LiFeSnO4 (Imma)

The starting structure is Materials Project mp-756311.

Method
VASP relaxed the atoms and the lattice in PBE+U, with PBE PAW potentials (Li_sv, O, Fe_pv, Sn_d), a 520 eV cutoff, Gaussian smearing of 0.05 eV, U = 5.3 eV on Fe d and 5×5×2 k-points along the computed cell's own vectors. r2SCAN was run once at that geometry, with no U, from the same starting spins. The spins are collinear and spin–orbit coupling is left out, so no moment has an orbital part. An atom's moment is the part within a sphere round it, so the atoms' moments needn't add up to the cell's. In a test, such moments on V to Ni lay typically 0.2 to 0.4 μB from measured ordered moments. In a test, a search of spin orders like the one below ended with antiparallel spins for three in four known antiferromagnets, and with parallel ones for seven in eight ferromagnets.

Computing times, on virtual CPUs of a shared Intel Xeon server
Method | k-points | Work | Runs | Total CPU time
PBE+U (VASP) | 5×5×2 | 1 cell of 28 atoms, relaxed | 6 | 2.3 h
r2SCAN (VASP) | 5×5×2 | 1 cell of 28 atoms, fixed geometry | 1 | 81 min
A total includes any relaxation, mostly from another method's geometry, and further runs for band edges, spin states, other properties or references, whose cells and meshes can differ.

The PBE+U formation energy is against the pure elements, each relaxed by the same method but with no U on Fe. It includes the fitted corrections of Wang et al. (2021) that the Materials Project uses: −0.687 eV for each O and −2.256 eV for each Fe. In a test on known compounds, such values lay typically 0.05 eV per atom from measured enthalpies, and over 0.18 in one case of ten. It doesn't show whether the crystal is stable against other compounds.

Structure
The crystal is orthorhombic (Imma). Its 28-atom cell in extended XYZ format, in Å:
28
Lattice="6.0536 0 0 -3.0268 3.1499 4.3642 0 -6.2997 8.7284" pbc="T T T"
Li 0 1.575 5.492
Li 3.027 -4.725 7.6
Li 3.027 -1.575 9.856
Li 0 -1.575 3.236
O 3.027 0.179 2.283
O 3.027 -3.329 11.012
O 0 0.179 2.081
O 0 -3.329 10.809
O 1.409 -1.575 8.636
O 1.617 1.575 4.272
O 1.617 -1.575 4.456
O 1.409 -4.725 8.82
O 0 -2.971 6.647
O 0 -0.179 6.647
O 3.027 -2.971 6.445
O 3.027 -0.179 6.445
O -1.617 1.575 4.272
O -1.409 -1.575 8.636
O 4.644 -4.725 8.82
O 4.436 -1.575 4.456
Fe -1.513 1.575 2.182
Fe 1.513 1.575 2.182
Fe 1.513 -1.575 6.546
Fe -1.513 -1.575 6.546
Sn 0 -3.15 8.728
Sn 0 0 0
Sn 3.027 0 4.364
Sn 3.027 -3.15 4.364

Spin moments in μB, in the same order of atoms:
PBE+U: 0.00 0.00 0.00 0.00 0.17 0.18 0.18 0.17 −0.08 0.08 −0.08 0.08 −0.17 −0.18 −0.18 −0.17 0.08 −0.08 0.08 −0.08 4.30 4.30 −4.30 −4.30 0.00 0.01 0.00 −0.01
r2SCAN: 0.00 0.00 0.00 0.00 0.22 0.22 0.22 0.22 −0.10 0.10 −0.10 0.10 −0.22 −0.22 −0.22 −0.22 0.10 −0.10 0.10 −0.10 4.15 4.15 −4.15 −4.15 0.00 0.01 0.00 −0.01

Results
Net spin moment of the 28-atom cell: PBE+U gives 0.00 μB, r2SCAN gives 0.00 μB
Formation energy: PBE+U gives −2.020 eV/atom
Volume: PBE+U gives 11.89 Å³ per atom

In PBE+U the state given has antiparallel spins that cancel, and a gap at the computed k-points. Its spins started with sizes of 5 μB on Fe. The cell was doubled to hold this order. The crystal was first relaxed from a start with parallel spins, and two other patterns of signs were then tried at that geometry. The lower lay 4 meV per atom of Fe below the first state, so it was relaxed in its turn and is the one given. The first had parallel spins, with a net moment of 20.00 μB for this cell. So small a difference leaves the true order open. The relaxation kept the symmetry of the atoms and their starting spins. Any distortions of under 0.02 Å were then averaged out.